Relaxed structures: In5GaAs6

One point defect at a time was put into In5GaAs6: As vacancy (site 3 of 6); In vacancy (site 1 of 5); In vacancy (site 4 of 5). The perfect cell has 36 atoms. Its lattice was held, and the atoms relaxed.

In5GaAs6 (P3m1), relaxed in r2SCAN+D3(BJ)-ATM:
{"group": "P3m1", "cell": {"a": 4.24, "c": 20.973}, "sites": [["As", "1a", 0, 0, 0.2953], ["As", "1a", 0, 0, 0.6179], ["As", "1a", 0, 0, 0.9566], ["As", "1b", "1/3", "2/3", 0.1259], ["As", "1b", "1/3", "2/3", 0.4655], ["As", "1b", "1/3", "2/3", 0.7872], ["Ga", "1a", 0, 0, 0.5007], ["In", "1a", 0, 0, 0.1697], ["In", "1a", 0, 0, 0.831], ["In", "1b", "1/3", "2/3", 0.0004], ["In", "1b", "1/3", "2/3", 0.3392], ["In", "1b", "1/3", "2/3", 0.6617]]}

A neutral As vacancy (site 3 of 6) in In5GaAs6 (P3m1), 36-atom cell, relaxed in r2SCAN:
{"group": "P31m", "cell": {"a": 7.376, "c": 21.064}, "sites": [["As", "1a", 0, 0, 0.2955], ["As", "1a", 0, 0, 0.9601], ["As", "2b", "1/3", "2/3", 0.2975], ["As", "2b", "1/3", "2/3", 0.6238], ["As", "2b", "1/3", "2/3", 0.9533], ["As", "3c", 0, 0.6644, 0.4688], ["As", "3c", 0, 0.6646, 0.1262], ["As", "3c", 0, 0.6742, 0.7847], ["Ga", "1a", 0, 0, 0.4858], ["Ga", "2b", "1/3", "2/3", 0.5083], ["In", "1a", 0, 0, 0.1683], ["In", "1a", 0, 0, 0.8351], ["In", "2b", "1/3", "2/3", 0.1708], ["In", "2b", "1/3", "2/3", 0.8257], ["In", "3c", 0, 0.6624, 0.9993], ["In", "3c", 0, 0.6681, 0.3408], ["In", "3c", 0, 0.7199, 0.6574]]}

A neutral As vacancy (site 3 of 6) in In5GaAs6 (P3m1), 36-atom cell, relaxed in PBEsol:
{"group": "P31m", "cell": {"a": 7.351, "c": 20.991}, "sites": [["As", "1a", 0, 0, 0.2952], ["As", "1a", 0, 0, 0.9606], ["As", "2b", "1/3", "2/3", 0.2983], ["As", "2b", "1/3", "2/3", 0.6245], ["As", "2b", "1/3", "2/3", 0.9521], ["As", "3c", 0, 0.6639, 0.1261], ["As", "3c", 0, 0.6643, 0.4697], ["As", "3c", 0, 0.676, 0.7835], ["Ga", "1a", 0, 0, 0.4903], ["Ga", "2b", "1/3", "2/3", 0.5085], ["In", "1a", 0, 0, 0.1679], ["In", "1a", 0, 0, 0.8356], ["In", "2b", "1/3", "2/3", 0.1714], ["In", "2b", "1/3", "2/3", 0.8241], ["In", "3c", 0, 0.6612, 0.999], ["In", "3c", 0, 0.6693, 0.3416], ["In", "3c", 0, 0.7226, 0.6559]]}

A neutral As vacancy (site 3 of 6) in In5GaAs6 (P3m1), 36-atom cell, relaxed in r2SCAN+D3(BJ)-ATM:
{"group": "P31m", "cell": {"a": 7.344, "c": 20.973}, "sites": [["As", "1a", 0, 0, 0.2953], ["As", "1a", 0, 0, 0.9604], ["As", "2b", "1/3", "2/3", 0.2979], ["As", "2b", "1/3", "2/3", 0.6241], ["As", "2b", "1/3", "2/3", 0.9527], ["As", "3c", 0, 0.6642, 0.1262], ["As", "3c", 0, 0.6646, 0.4693], ["As", "3c", 0, 0.675, 0.7841], ["Ga", "1a", 0, 0, 0.488], ["Ga", "2b", "1/3", "2/3", 0.5084], ["In", "1a", 0, 0, 0.1682], ["In", "1a", 0, 0, 0.8354], ["In", "2b", "1/3", "2/3", 0.1711], ["In", "2b", "1/3", "2/3", 0.8249], ["In", "3c", 0, 0.6617, 0.9992], ["In", "3c", 0, 0.6686, 0.3412], ["In", "3c", 0, 0.722, 0.6567]]}

A neutral In vacancy (site 1 of 5) in In5GaAs6 (P3m1), 36-atom cell, relaxed in r2SCAN:
{"group": "P31m", "cell": {"a": 7.376, "c": 21.064}, "sites": [["As", "1a", 0, 0, 0.2792], ["As", "1a", 0, 0, 0.618], ["As", "1a", 0, 0, 0.957], ["As", "2b", "1/3", "2/3", 0.2933], ["As", "2b", "1/3", "2/3", 0.6164], ["As", "2b", "1/3", "2/3", 0.9611], ["As", "3c", 0, 0.6648, 0.7883], ["As", "3c", 0, 0.6686, 0.4627], ["As", "3c", 0, 0.7054, 0.1322], ["Ga", "1a", 0, 0, 0.4998], ["Ga", "2b", "1/3", "2/3", 0.4978], ["In", "1a", 0, 0, 0.8317], ["In", "2b", "1/3", "2/3", 0.1654], ["In", "2b", "1/3", "2/3", 0.8349], ["In", "3c", 0, 0.6654, 0.6619], ["In", "3c", 0, 0.6706, 0.0072], ["In", "3c", 0, 0.6795, 0.3343]]}

A neutral In vacancy (site 1 of 5) in In5GaAs6 (P3m1), 36-atom cell, relaxed in PBEsol:
{"group": "P31m", "cell": {"a": 7.351, "c": 20.991}, "sites": [["As", "1a", 0, 0, 0.2729], ["As", "1a", 0, 0, 0.6181], ["As", "1a", 0, 0, 0.9573], ["As", "2b", "1/3", "2/3", 0.2928], ["As", "2b", "1/3", "2/3", 0.6154], ["As", "2b", "1/3", "2/3", 0.9629], ["As", "3c", 0, 0.6639, 0.7887], ["As", "3c", 0, 0.6696, 0.4615], ["As", "3c", 0, 0.7155, 0.1347], ["Ga", "1a", 0, 0, 0.4991], ["Ga", "2b", "1/3", "2/3", 0.4959], ["In", "1a", 0, 0, 0.8317], ["In", "2b", "1/3", "2/3", 0.1648], ["In", "2b", "1/3", "2/3", 0.8364], ["In", "3c", 0, 0.6646, 0.6619], ["In", "3c", 0, 0.6723, 0.0094], ["In", "3c", 0, 0.6834, 0.333]]}

A neutral In vacancy (site 1 of 5) in In5GaAs6 (P3m1), 36-atom cell, relaxed in r2SCAN+D3(BJ)-ATM:
{"group": "P31m", "cell": {"a": 7.344, "c": 20.973}, "sites": [["As", "1a", 0, 0, 0.2775], ["As", "1a", 0, 0, 0.618], ["As", "1a", 0, 0, 0.9568], ["As", "2b", "1/3", "2/3", 0.2932], ["As", "2b", "1/3", "2/3", 0.616], ["As", "2b", "1/3", "2/3", 0.9616], ["As", "3c", 0, 0.6644, 0.7883], ["As", "3c", 0, 0.6689, 0.4624], ["As", "3c", 0, 0.7085, 0.1329], ["Ga", "1a", 0, 0, 0.4997], ["Ga", "2b", "1/3", "2/3", 0.4973], ["In", "1a", 0, 0, 0.8316], ["In", "2b", "1/3", "2/3", 0.1653], ["In", "2b", "1/3", "2/3", 0.8353], ["In", "3c", 0, 0.6651, 0.6619], ["In", "3c", 0, 0.6712, 0.0078], ["In", "3c", 0, 0.6806, 0.334]]}

A neutral In vacancy (site 4 of 5) in In5GaAs6 (P3m1), 36-atom cell, relaxed in r2SCAN:
{"group": "P31m", "cell": {"a": 7.376, "c": 21.064}, "sites": [["As", "1a", 0, 0, 0.2959], ["As", "1a", 0, 0, 0.6188], ["As", "1a", 0, 0, 0.9401], ["As", "2b", "1/3", "2/3", 0.2938], ["As", "2b", "1/3", "2/3", 0.622], ["As", "2b", "1/3", "2/3", 0.9545], ["As", "3c", 0, 0.6656, 0.4667], ["As", "3c", 0, 0.6692, 0.123], ["As", "3c", 0, 0.7053, 0.7935], ["Ga", "1a", 0, 0, 0.502], ["Ga", "2b", "1/3", "2/3", 0.5041], ["In", "1a", 0, 0, 0.1695], ["In", "2b", "1/3", "2/3", 0.1667], ["In", "2b", "1/3", "2/3", 0.8267], ["In", "3c", 0, 0.6651, 0.3396], ["In", "3c", 0, 0.6699, 0.6686], ["In", "3c", 0, 0.6797, 0.9951]]}

A neutral In vacancy (site 4 of 5) in In5GaAs6 (P3m1), 36-atom cell, relaxed in PBEsol:
{"group": "P31m", "cell": {"a": 7.351, "c": 20.991}, "sites": [["As", "1a", 0, 0, 0.2965], ["As", "1a", 0, 0, 0.6192], ["As", "1a", 0, 0, 0.934], ["As", "2b", "1/3", "2/3", 0.2932], ["As", "2b", "1/3", "2/3", 0.6238], ["As", "2b", "1/3", "2/3", 0.9539], ["As", "3c", 0, 0.6651, 0.4673], ["As", "3c", 0, 0.6704, 0.1218], ["As", "3c", 0, 0.7151, 0.7956], ["Ga", "1a", 0, 0, 0.5018], ["Ga", "2b", "1/3", "2/3", 0.5052], ["In", "1a", 0, 0, 0.1699], ["In", "2b", "1/3", "2/3", 0.1656], ["In", "2b", "1/3", "2/3", 0.8258], ["In", "3c", 0, 0.6642, 0.3398], ["In", "3c", 0, 0.6713, 0.6704], ["In", "3c", 0, 0.6832, 0.9936]]}

A neutral In vacancy (site 4 of 5) in In5GaAs6 (P3m1), 36-atom cell, relaxed in r2SCAN+D3(BJ)-ATM:
{"group": "P31m", "cell": {"a": 7.344, "c": 20.973}, "sites": [["As", "1a", 0, 0, 0.2962], ["As", "1a", 0, 0, 0.6187], ["As", "1a", 0, 0, 0.9382], ["As", "2b", "1/3", "2/3", 0.2936], ["As", "2b", "1/3", "2/3", 0.6225], ["As", "2b", "1/3", "2/3", 0.9544], ["As", "3c", 0, 0.6653, 0.4669], ["As", "3c", 0, 0.6696, 0.1227], ["As", "3c", 0, 0.7084, 0.7941], ["Ga", "1a", 0, 0, 0.5018], ["Ga", "2b", "1/3", "2/3", 0.5044], ["In", "1a", 0, 0, 0.1698], ["In", "2b", "1/3", "2/3", 0.1663], ["In", "2b", "1/3", "2/3", 0.8265], ["In", "3c", 0, 0.6647, 0.3398], ["In", "3c", 0, 0.6704, 0.6691], ["In", "3c", 0, 0.6809, 0.9947]]}
